Relaxed structures: W2S2SeTe

One point defect at a time was put into W2S2SeTe: Se-on-Te antisite; W vacancy (next to 3 S and 3 Se); W vacancy (next to 3 S and 3 Te). The perfect cell has 24 atoms. Its lattice was held, and the atoms relaxed.

A neutral W vacancy (next to 3 S and 3 Se) in W2S2SeTe (P3m1), 24-atom cell, spin-polarized, relaxed in r2SCAN+D3(BJ) (VASP):
{"group": "P3m1", "cell": {"a": 6.574, "c": 13.024}, "sites": [["S", "1a", 0, 0, 0.6132], ["S", "1c", "2/3", "1/3", 0.3803], ["S", "3d", 0.0004, 0.5002, 0.6129], ["S", "3d", 0.1655, 0.331, 0.3783], ["Se", "1c", "2/3", "1/3", 0.1461], ["Se", "3d", 0.1713, 0.3425, 0.1333], ["Te", "1a", 0, 0, 0.8754], ["Te", "3d", 0.5002, 0.0005, 0.8754], ["W", "1c", "2/3", "1/3", 0.727], ["W", "3d", 0.0192, 0.5096, 0.2706], ["W", "3d", 0.1667, 0.3334, 0.7274]]}

A neutral W vacancy (next to 3 S and 3 Se) in W2S2SeTe (P3m1), 24-atom cell, spin-polarized, relaxed in rev-vdW-DF2 (VASP):
{"group": "P3m1", "cell": {"a": 6.581, "c": 13.026}, "sites": [["S", "1a", 0, 0, 0.6124], ["S", "1c", "2/3", "1/3", 0.3822], ["S", "3d", 0.0005, 0.5003, 0.612], ["S", "3d", 0.1645, 0.329, 0.378], ["Se", "1c", "2/3", "1/3", 0.1432], ["Se", "3d", 0.1705, 0.3409, 0.1323], ["Te", "1a", 0, 0, 0.8774], ["Te", "3d", 0.5003, 0.0005, 0.8774], ["W", "1c", "2/3", "1/3", 0.7272], ["W", "3d", 0.0144, 0.5072, 0.2705], ["W", "3d", 0.1667, 0.3334, 0.7277]]}

A neutral W vacancy (next to 3 S and 3 Te) in W2S2SeTe (P3m1), 24-atom cell, relaxed in r2SCAN+D3(BJ) (VASP):
{"group": "P3m1", "cell": {"a": 6.574, "c": 13.024}, "sites": [["S", "1a", 0, 0, 0.6171], ["S", "1c", "2/3", "1/3", 0.3825], ["S", "3d", 0.167, 0.3341, 0.3835], ["S", "3d", 0.5116, 0.0231, 0.6146], ["Se", "1c", "2/3", "1/3", 0.1386], ["Se", "3d", 0.1661, 0.3322, 0.1385], ["Te", "1a", 0, 0, 0.8505], ["Te", "3d", 0.0017, 0.5008, 0.8843], ["W", "1a", 0, 0, 0.2681], ["W", "3d", 0.0004, 0.5002, 0.2673], ["W", "3d", 0.1877, 0.3753, 0.7164]]}

A neutral W vacancy (next to 3 S and 3 Te) in W2S2SeTe (P3m1), 24-atom cell, relaxed in rev-vdW-DF2 (VASP):
{"group": "P3m1", "cell": {"a": 6.581, "c": 13.026}, "sites": [["S", "1a", 0, 0, 0.6162], ["S", "1c", "2/3", "1/3", 0.3836], ["S", "3d", 0.1671, 0.3342, 0.3847], ["S", "3d", 0.5122, 0.0244, 0.6137], ["Se", "1c", "2/3", "1/3", 0.137], ["Se", "3d", 0.166, 0.3321, 0.1368], ["Te", "1a", 0, 0, 0.8527], ["Te", "3d", 0.0005, 0.5003, 0.8853], ["W", "1a", 0, 0, 0.2683], ["W", "3d", 0.0005, 0.5002, 0.2673], ["W", "3d", 0.187, 0.374, 0.7165]]}
